Relaxed structures: ScTe

In ScTe, one Sc atom in 18 was replaced by Ti, In or Bi. All runs used one cell of 36 atoms, in which the atoms and the lattice relaxed.

ScTe (P63/mmc), relaxed in BEEF-vdW (VASP):
{"group": "P6_3/mmc", "cell": {"a": 4.186, "c": 6.896}, "sites": [["Sc", "2a", 0, 0, 0], ["Te", "2d", "1/3", "2/3", 0.75]]}

Ti substituting for Sc in ScTe (P63/mmc), 1 in 18, spin-polarized, relaxed in r2SCAN (VASP):
{"group": "R-3m", "cell": {"a": 12.468, "c": 20.616}, "sites": [["Sc", "3b", 0, 0, 0.5], ["Sc", "6c", 0, 0, 0.1673], ["Sc", "6c", 0, 0, 0.3337], ["Sc", "18f", 0, 0.3328, 0], ["Sc", "18g", 0, 0.3352, 0.5], ["Te", "18h", 0.1099, 0.2197, 0.9172], ["Te", "18h", 0.1106, 0.5553, 0.2498], ["Te", "18h", 0.1109, 0.5554, 0.917], ["Ti", "3a", 0, 0, 0]]}

Ti substituting for Sc in ScTe (P63/mmc), 1 in 18, spin-polarized, relaxed in PBEsol (VASP):
{"group": "R-3m", "cell": {"a": 12.072, "c": 20.884}, "sites": [["Sc", "3b", 0, 0, 0.5], ["Sc", "6c", 0, 0, 0.1687], ["Sc", "6c", 0, 0, 0.3343], ["Sc", "18f", 0, 0.3301, 0], ["Sc", "18g", 0, 0.3363, 0.5], ["Te", "18h", 0.1083, 0.2167, 0.9172], ["Te", "18h", 0.1096, 0.5548, 0.2494], ["Te", "18h", 0.1102, 0.5551, 0.9178], ["Ti", "3a", 0, 0, 0]]}

Ti substituting for Sc in ScTe (P63/mmc), 1 in 18, spin-polarized, relaxed in BEEF-vdW (VASP):
{"group": "R-3m", "cell": {"a": 12.537, "c": 20.659}, "sites": [["Sc", "3b", 0, 0, 0.5], ["Sc", "6c", 0, 0, 0.1673], ["Sc", "6c", 0, 0, 0.3338], ["Sc", "18f", 0, 0.3325, 0], ["Sc", "18g", 0, 0.3355, 0.5], ["Te", "18h", 0.1097, 0.2194, 0.9173], ["Te", "18h", 0.1104, 0.5552, 0.2497], ["Te", "18h", 0.1109, 0.5555, 0.9171], ["Ti", "3a", 0, 0, 0]]}

In substituting for Sc in ScTe (P63/mmc), 1 in 18, relaxed in r2SCAN (VASP):
{"group": "R-3m", "cell": {"a": 12.677, "c": 20.392}, "sites": [["In", "3a", 0, 0, 0], ["Sc", "3b", 0, 0, 0.5], ["Sc", "6c", 0, 0, 0.1567], ["Sc", "6c", 0, 0, 0.3318], ["Sc", "18f", 0, 0.3408, 0], ["Sc", "18g", 0, 0.3301, 0.5], ["Te", "18h", 0.0966, 0.5483, 0.5827], ["Te", "18h", 0.1097, 0.2193, 0.2472], ["Te", "18h", 0.1099, 0.2199, 0.5842]]}

In substituting for Sc in ScTe (P63/mmc), 1 in 18, relaxed in PBEsol (VASP):
{"group": "R-3m", "cell": {"a": 12.337, "c": 20.542}, "sites": [["In", "3a", 0, 0, 0], ["Sc", "3b", 0, 0, 0.5], ["Sc", "6c", 0, 0, 0.1558], ["Sc", "6c", 0, 0, 0.3322], ["Sc", "18f", 0, 0.3438, 0], ["Sc", "18g", 0, 0.3298, 0.5], ["Te", "18h", 0.095, 0.5475, 0.5835], ["Te", "18h", 0.1089, 0.2178, 0.2464], ["Te", "18h", 0.1099, 0.2199, 0.5844]]}

In substituting for Sc in ScTe (P63/mmc), 1 in 18, relaxed in BEEF-vdW (VASP):
{"group": "R-3m", "cell": {"a": 12.765, "c": 20.465}, "sites": [["In", "3a", 0, 0, 0], ["Sc", "3b", 0, 0, 0.5], ["Sc", "6c", 0, 0, 0.158], ["Sc", "6c", 0, 0, 0.3313], ["Sc", "18f", 0, 0.3408, 0], ["Sc", "18g", 0, 0.3291, 0.5], ["Te", "18h", 0.0959, 0.5479, 0.5819], ["Te", "18h", 0.1098, 0.2196, 0.5845], ["Te", "18h", 0.1099, 0.2198, 0.2473]]}

Bi substituting for Sc in ScTe (P63/mmc), 1 in 18, relaxed in r2SCAN (VASP):
{"group": "R-3m", "cell": {"a": 12.459, "c": 21.091}, "sites": [["Bi", "3a", 0, 0, 0], ["Sc", "3b", 0, 0, 0.5], ["Sc", "6c", 0, 0, 0.1663], ["Sc", "6c", 0, 0, 0.3313], ["Sc", "18f", 0, 0.3311, 0], ["Sc", "18g", 0, 0.3248, 0.5], ["Te", "18h", 0.0991, 0.5495, 0.5757], ["Te", "18h", 0.109, 0.5545, 0.9173], ["Te", "18h", 0.1102, 0.2205, 0.5854]]}

Bi substituting for Sc in ScTe (P63/mmc), 1 in 18, relaxed in PBEsol (VASP):
{"group": "R-3m", "cell": {"a": 12.066, "c": 21.415}, "sites": [["Bi", "3a", 0, 0, 0], ["Sc", "3b", 0, 0, 0.5], ["Sc", "6c", 0, 0, 0.1689], ["Sc", "6c", 0, 0, 0.3294], ["Sc", "18f", 0, 0.326, 0], ["Sc", "18g", 0, 0.3192, 0.5], ["Te", "18h", 0.0994, 0.5497, 0.5731], ["Te", "18h", 0.1063, 0.5531, 0.9182], ["Te", "18h", 0.1094, 0.2189, 0.5869]]}

Bi substituting for Sc in ScTe (P63/mmc), 1 in 18, relaxed in BEEF-vdW (VASP):
{"group": "R-3m", "cell": {"a": 12.495, "c": 21.26}, "sites": [["Bi", "3a", 0, 0, 0], ["Sc", "3b", 0, 0, 0.5], ["Sc", "6c", 0, 0, 0.1678], ["Sc", "6c", 0, 0, 0.33], ["Sc", "18f", 0, 0.3274, 0], ["Sc", "18g", 0, 0.3213, 0.5], ["Te", "18h", 0.0988, 0.5494, 0.5736], ["Te", "18h", 0.1072, 0.5536, 0.918], ["Te", "18h", 0.1099, 0.2197, 0.5864]]}
